Relaxed structures: Bi5As4Te

Hydrostatic pressure was applied to Bi5As4Te. The atoms and the lattice relaxed at each pressure.

Bi5As4Te (Immm), at 1 GPa, relaxed in r2SCAN (VASP):
{"group": "Immm", "cell": {"a": 4.149, "b": 6.043, "c": 22.259}, "sites": [["As", "4j", 0, 0.5, 0.203], ["As", "4j", 0, 0.5, 0.3995], ["Bi", "2a", 0, 0, 0], ["Bi", "4i", 0, 0, 0.1941], ["Bi", "4i", 0, 0, 0.3864], ["Te", "2d", 0, 0.5, 0]]}

Bi5As4Te (Immm), at 1 GPa, relaxed in PBEsol (VASP):
{"group": "Immm", "cell": {"a": 4.105, "b": 5.997, "c": 22.044}, "sites": [["As", "4j", 0, 0.5, 0.2043], ["As", "4j", 0, 0.5, 0.4005], ["Bi", "2a", 0, 0, 0], ["Bi", "4i", 0, 0, 0.1947], ["Bi", "4i", 0, 0, 0.3871], ["Te", "2d", 0, 0.5, 0]]}

Bi5As4Te (Immm), at 2 GPa, relaxed in r2SCAN (VASP):
{"group": "Immm", "cell": {"a": 4.128, "b": 6.017, "c": 22.133}, "sites": [["As", "4j", 0, 0.5, 0.2034], ["As", "4j", 0, 0.5, 0.3998], ["Bi", "2a", 0, 0, 0], ["Bi", "4i", 0, 0, 0.1944], ["Bi", "4i", 0, 0, 0.3867], ["Te", "2d", 0, 0.5, 0]]}

Bi5As4Te (Immm), at 2 GPa, relaxed in PBEsol (VASP):
{"group": "Immm", "cell": {"a": 4.083, "b": 5.97, "c": 21.953}, "sites": [["As", "4j", 0, 0.5, 0.2045], ["As", "4j", 0, 0.5, 0.4007], ["Bi", "2a", 0, 0, 0], ["Bi", "4i", 0, 0, 0.1948], ["Bi", "4i", 0, 0, 0.3872], ["Te", "2d", 0, 0.5, 0]]}

Bi5As4Te (Immm), at 3 GPa, relaxed in r2SCAN (VASP):
{"group": "Immm", "cell": {"a": 4.107, "b": 5.993, "c": 22.026}, "sites": [["As", "4j", 0, 0.5, 0.2036], ["As", "4j", 0, 0.5, 0.4], ["Bi", "2a", 0, 0, 0], ["Bi", "4i", 0, 0, 0.1947], ["Bi", "4i", 0, 0, 0.3869], ["Te", "2d", 0, 0.5, 0]]}

Bi5As4Te (Immm), at 3 GPa, relaxed in PBEsol (VASP):
{"group": "Immm", "cell": {"a": 4.062, "b": 5.944, "c": 21.868}, "sites": [["As", "4j", 0, 0.5, 0.2047], ["As", "4j", 0, 0.5, 0.4008], ["Bi", "2a", 0, 0, 0], ["Bi", "4i", 0, 0, 0.1949], ["Bi", "4i", 0, 0, 0.3874], ["Te", "2d", 0, 0.5, 0]]}
